Computed properties of WRuNi2 (P4/mmm)

The starting structure is a calculated one from the Alexandria database (agm003183666).

Structure relaxed by r2SCAN in our DFT code. Relaxed separately: PBEsol (our DFT code).

Computing times, on virtual CPUs of a shared Intel Xeon server
Method | k-points | One run
r2SCAN (our DFT code) | 10×10×9 | 50 s on 1 CPU
PBEsol (our DFT code) | 10×10×9 | 24 s on 1 CPU
MS-B86bl (VASP) | 10×10×9 | not given
MS2 (GPAW) | 10×10×9 | not given
HSE06 (our DFT code) | 8×8×7 | 1.7 min on 2 CPUs
HISS (our DFT code) | 8×8×7 | 1.8 min on 2 CPUs
RPA@r2SCAN (VASP) | n/a | not given
One run is the wall time to compute the 4-atom cell from scratch, at fixed geometry with those k-points, plus any analysis of its bands, orbitals and charges, which differs between methods. The RPA's time for a cell covers about twenty starts of its program, on the primitive cell and several k-meshes, which count as one run.

The properties listed below are for a state with no moment on Ni. The plasma energy is the unscreened one, from the bands' slopes on the Fermi surface, which was sampled on a fine grid of its own, and not on the k-mesh. It is not the plasmon's energy, which is shifted by transitions between bands. Among metals that have been measured, Drude fits to optical data mostly come within 10% of such values for simple and noble metals. They are up to about 40% lower for transition metals and their compounds, and lower still for strongly correlated ones. The mean over directions is a root mean square. Spin-orbit coupling can matter with W: in tests on metals with 5d elements, it lowered the plasma energy by 5% typically and 17% at most. The resistivity is only the part that phonons cause in a perfect, ordered crystal, by the Boltzmann equation with harmonic phonons and no thermal expansion. In tests, half of 74 compounds measured 1.1 to 2 times r2SCAN's value, or 1.2 to 2.1 times PBEsol's, in part from their defects. A quarter measured more, carbides often several times as much, and a few about a third less than was computed. Spin-orbit coupling is left out, and can matter with W: in tests with Ta, W, Re, Ir and Pt, leaving it out put the resistivity 4 to 36% low. The mean over directions is the inverse of the mean conductivity, and is near a polycrystal's value.

The crystal is tetragonal (P4/mmm). Its primitive cell in JSON:
{"lattice_angstrom": [[3.6337, 0.0, 0.0], [0.0, 3.6337, 0.0], [0.0, 0.0, 3.7825]], "species": ["Ni", "Ni", "Ru", "W"], "fractional": [[0.0, 0.5, 0.5], [0.5, 0.0, 0.5], [0.5, 0.5, 0.0], [0.0, 0.0, 0.0]]}

At 0 K, r2SCAN finds no imaginary vibration in a supercell of 256 atoms. The RPA's numerical error is about 5 meV per atom in a crystal with a clear gap and 15 in one without, or at times three times that, so it doesn't resolve smaller differences. Its formation energies count from magnetic elements whose own energies can be 0.1 to 0.2 eV per atom off. In RPA@r2SCAN (VASP), at the r2SCAN geometry, this crystal's formation energy from the elements is 0.023 eV/atom.

Method | Formation energy (eV/atom) | Volume per atom (Å³) | Resistivity from phonons at 300 K (mean over directions), in μΩ cm | Drude plasma energy (mean over directions), in eV
r2SCAN | −0.009 | 12.49 | 19.9 | 4.29
PBEsol | −0.056 | 12.36 | 19.5 | 4.24

It has no band gap in r2SCAN, and the states at the Fermi level are mainly Ni d and W d. It has none in HSE06 or HISS either.